InGa3NAs3 (R3m)

The starting structure is that of GaAs (F-43m), with 1/4 of the Ga replaced by In and 1/4 of the As replaced by N in one ordered arrangement.

Method
Structure relaxed by PBEsol in a DFT program. Relaxed separately: the machine-learned potential PET-OMAD-S.

Computing times, on virtual CPUs of a shared Intel Xeon (Granite Rapids) server
Method | k-points | One run
PBEsol | 10×10×10 | 3.7 min on 2 CPUs
r2SCAN | 10×10×10 | 3.8 min on 1 CPU
PET-OMAD-S | n/a | under 1 s on 1 CPU
One run is the wall time to compute the 8-atom cell from scratch, at fixed geometry with those k-points, plus any analysis of its bands, orbitals and charges, which differs between methods.

A machine-learned potential finds that this structure, once disturbed, distorts and gains at least 74 meV per atom. The density of states is a broadened average over interpolated bands, and can be 20% or more from the value at the Fermi level itself.

Structure
The crystal is trigonal (R3m). Its primitive cell in POSCAR format:
InGa3NAs3
1.0
1.9397 3.3596 0
-1.9397 3.3596 0
0 -2.2398 12.8776
N Ga As In
1 3 3 1
Direct
0.9404 0.9404 0.8211
0.9907 0.9907 0.9721
0.2619 0.2619 0.7856
0.7437 0.7437 0.231
0.1983 0.1983 0.5948
0.4334 0.4334 0.3003
0.681 0.681 0.0429
0.5007 0.5007 0.5021

Properties
Property | Method and value
Formation energy (eV/atom) | PBEsol gives −0.058, PET-OMAD-S gives −0.068
Volume per atom (Å³) | PBEsol gives 20.98, PET-OMAD-S gives 20.98
Bulk modulus (GPa) | PET-OMAD-S gives 70
Density of states at E_F (states/eV per atom) | PBEsol gives 0.10

It has no band gap in PBEsol. The tight-binding model GFN1-xTB has no result, as it failed a test of convergence.

Stability
At 0 K, PET-OMAD-S finds it unstable, with imaginary vibration in a supercell of 32 atoms (down to 70i cm⁻¹).